Relaxed structures: Cu2ZnSiTe4

In Cu2ZnSiTe4, one Te atom in 16 was replaced by As, Sb or Bi. All runs used one cell of 32 atoms, in which the atoms and the lattice relaxed.

As substituting for Te in Cu2ZnSiTe4 (I-42m), 1 in 16, relaxed in r2SCAN (VASP):
32
Lattice="5.9323 -5.9323 0.0099 -5.9313 -5.9313 0 -0.0103 5.9416 -11.9003" pbc="T T T"
Si -2.975 -2.956 -11.89
Si 2.959 -2.959 -11.871
Zn -5.931 0 -11.884
Zn -0.018 0.018 -11.873
Te 1.529 -4.41 -10.317
Te -1.563 -1.506 -10.328
Te 4.41 -1.529 -10.317
Te 1.506 1.563 -10.328
Cu -0.029 -2.968 -8.911
Cu 2.968 0.029 -8.911
Cu -3.078 -0.077 -8.8
Cu 0.077 3.078 -8.8
As -4.506 -1.425 -7.498
Te 1.43 -1.43 -7.487
Te -1.441 1.441 -7.504
Te -1.439 -4.492 -7.449
Si 0.104 -6.035 -6.069
Zn -3.105 -2.826 -6.08
Zn 2.964 -2.964 -5.931
Si -0.008 0.008 -5.937
Te -1.406 -7.363 -4.441
Te -4.479 -4.473 -4.433
Te 1.431 -4.526 -4.441
Te -1.458 -1.453 -4.433
Cu 0 -8.899 -2.975
Cu -2.953 -5.932 -3.007
Cu 2.968 -5.931 -2.975
Cu 0.001 -2.978 -3.007
Te 1.534 -1.534 -1.56
Te 1.525 -7.456 -1.521
Te -1.529 -4.402 -1.543
Te 4.412 -4.412 -1.527

As substituting for Te in Cu2ZnSiTe4 (I-42m), 1 in 16, relaxed in PBEsol (VASP):
32
Lattice="5.9019 -5.9019 0.01 -5.8984 -5.8984 0 -0.0117 5.91 -11.7917" pbc="T T T"
Si -2.959 -2.94 -11.781
Si 2.942 -2.942 -11.762
Zn -5.9 0.001 -11.777
Zn -0.017 0.017 -11.761
Te 1.514 -4.395 -10.206
Te -1.548 -1.489 -10.217
Te 4.395 -1.514 -10.206
Te 1.489 1.548 -10.217
Cu -0.029 -2.951 -8.829
Cu 2.951 0.029 -8.829
Cu -3.051 -0.065 -8.727
Cu 0.065 3.051 -8.727
As -4.473 -1.425 -7.455
Te -1.439 -4.459 -7.388
Te 1.431 -1.431 -7.432
Te -1.441 1.441 -7.448
Si 0.107 -6.005 -6.017
Zn -3.087 -2.812 -6.023
Zn 2.95 -2.95 -5.876
Si -0.008 0.008 -5.882
Te -1.403 -7.326 -4.387
Te 1.428 -4.495 -4.387
Te -4.443 -4.439 -4.378
Te -1.459 -1.455 -4.378
Cu -2.936 -5.899 -2.977
Cu 0 -2.963 -2.977
Cu 0.001 -8.851 -2.949
Cu 2.952 -5.899 -2.949
Te 1.518 -1.518 -1.56
Te 1.51 -7.408 -1.522
Te -1.511 -4.387 -1.539
Te 4.398 -4.398 -1.528

Sb substituting for Te in Cu2ZnSiTe4 (I-42m), 1 in 16, relaxed in r2SCAN (VASP):
32
Lattice="5.9796 -5.9796 -0.0005 -5.9397 -5.9397 0 -0.0194 5.9591 -11.9618" pbc="T T T"
Si -2.969 -2.97 -11.959
Zn 0.017 -5.957 -11.935
Te 1.56 -4.422 -10.397
Te 4.422 -1.56 -10.397
Te -1.506 -1.538 -10.42
Te 1.538 1.506 -10.42
Cu -0.001 -2.998 -8.953
Cu -2.961 0.005 -8.984
Cu 2.998 0.001 -8.953
Cu -0.005 2.961 -8.984
Sb -4.476 -1.463 -7.591
Te -1.427 -4.513 -7.482
Te 1.439 -1.439 -7.524
Te -1.458 1.458 -7.508
Si 0.066 -6.005 -6.024
Zn 2.971 -2.971 -5.956
Zn -3.012 -2.928 -6.025
Si 0.005 -0.005 -5.96
Te -1.425 -7.382 -4.43
Te -4.499 -4.499 -4.421
Te 1.442 -4.515 -4.43
Te -1.441 -1.441 -4.421
Cu 0.009 -8.942 -3.011
Cu -2.967 -5.95 -2.986
Cu 3.003 -5.949 -3.011
Cu 0.01 -2.973 -2.986
Te 1.563 -7.503 -1.584
Te -1.53 -4.41 -1.543
Te 4.439 -4.439 -1.535
Te 1.538 -1.538 -1.526
Si 2.995 -8.935 -0.01
Zn 0.031 -5.97 -0.034

Sb substituting for Te in Cu2ZnSiTe4 (I-42m), 1 in 16, relaxed in PBEsol (VASP):
32
Lattice="5.9485 -5.9485 -0.0011 -5.904 -5.904 0 -0.0211 5.9251 -11.848" pbc="T T T"
Zn 0.022 -5.927 -11.825
Si -2.95 -2.954 -11.845
Te 1.546 -4.407 -10.282
Te -1.486 -1.523 -10.304
Te 4.407 -1.546 -10.282
Te 1.523 1.486 -10.304
Cu 0.002 -2.984 -8.868
Cu -2.933 0.014 -8.909
Cu 2.984 -0.002 -8.868
Cu -0.014 2.933 -8.909
Sb -4.446 -1.458 -7.542
Te 1.439 -1.439 -7.468
Te -1.427 -4.477 -7.418
Te -1.461 1.461 -7.443
Si 0.071 -5.975 -5.971
Zn -2.998 -2.906 -5.963
Zn 2.952 -2.952 -5.896
Si 0.005 -0.005 -5.905
Te -1.418 -7.346 -4.374
Te -4.462 -4.465 -4.364
Te 1.442 -4.486 -4.374
Te -1.439 -1.442 -4.364
Cu 0.014 -8.895 -2.983
Cu -2.945 -5.916 -2.957
Cu 2.991 -5.918 -2.983
Cu 0.012 -2.959 -2.957
Te 1.547 -7.451 -1.585
Te -1.515 -4.389 -1.539
Te 4.425 -4.425 -1.534
Te 1.523 -1.523 -1.527
Si 2.978 -8.882 -0.01
Zn 0.03 -5.934 -0.033

Bi substituting for Te in Cu2ZnSiTe4 (I-42m), 1 in 16, relaxed in r2SCAN (VASP):
32
Lattice="5.9973 -5.9973 -0.004 -5.9476 -5.9476 0 -0.0209 5.9685 -11.9806" pbc="T T T"
Zn 0.025 -5.972 -11.957
Si -2.97 -2.978 -11.979
Te 1.567 -4.425 -10.423
Te -1.484 -1.554 -10.445
Te 4.425 -1.567 -10.423
Te 1.554 1.484 -10.445
Cu -2.878 0.08 -9.072
Cu -0.08 2.878 -9.072
Cu 0.005 -3.016 -8.957
Cu 3.016 -0.005 -8.957
Bi -4.463 -1.485 -7.672
Te -1.423 -4.525 -7.478
Te 1.439 -1.439 -7.535
Te -1.47 1.47 -7.483
Si 0.071 -6.019 -6.018
Zn -2.991 -2.956 -5.999
Si 0.01 -0.01 -5.96
Zn 2.959 -2.959 -5.944
Te -1.43 -7.388 -4.424
Te -4.51 -4.511 -4.413
Te 1.441 -4.518 -4.424
Te -1.437 -1.438 -4.413
Cu 0.007 -8.963 -3.021
Cu -2.972 -5.959 -2.975
Cu 3.015 -5.954 -3.021
Cu 0.012 -2.976 -2.975
Te 1.573 -7.52 -1.608
Te 4.45 -4.45 -1.534
Te -1.534 -4.414 -1.538
Te 1.542 -1.542 -1.517
Zn 0.042 -5.989 -0.052
Si 2.999 -8.947 -0.025

Bi substituting for Te in Cu2ZnSiTe4 (I-42m), 1 in 16, relaxed in PBEsol (VASP):
32
Lattice="5.9669 -5.9669 -0.0054 -5.9127 -5.9127 0 -0.0217 5.9344 -11.8674" pbc="T T T"
Si -2.952 -2.961 -11.868
Zn 0.029 -5.942 -11.844
Te 1.556 -4.413 -10.307
Te 4.413 -1.556 -10.307
Te -1.459 -1.545 -10.333
Te 1.545 1.459 -10.333
Cu -2.846 0.08 -8.999
Cu -0.08 2.846 -8.999
Cu 0.011 -3.005 -8.87
Cu 3.005 -0.011 -8.87
Bi -4.431 -1.482 -7.624
Te 1.442 -1.442 -7.48
Te -1.42 -4.492 -7.416
Te -1.471 1.471 -7.417
Si 0.078 -5.991 -5.967
Zn -2.973 -2.94 -5.938
Zn 2.945 -2.945 -5.885
Si 0.012 -0.012 -5.904
Te -1.426 -7.35 -4.369
Te -4.477 -4.474 -4.356
Te 1.437 -4.487 -4.369
Te -1.439 -1.436 -4.356
Cu 0.008 -8.914 -2.994
Cu 3.001 -5.92 -2.994
Cu -2.953 -5.922 -2.948
Cu 0.009 -2.959 -2.948
Te 1.555 -7.468 -1.613
Te -1.521 -4.392 -1.533
Te 4.436 -4.436 -1.533
Te 1.524 -1.524 -1.519
Zn 0.039 -5.951 -0.055
Si 2.979 -8.892 -0.025
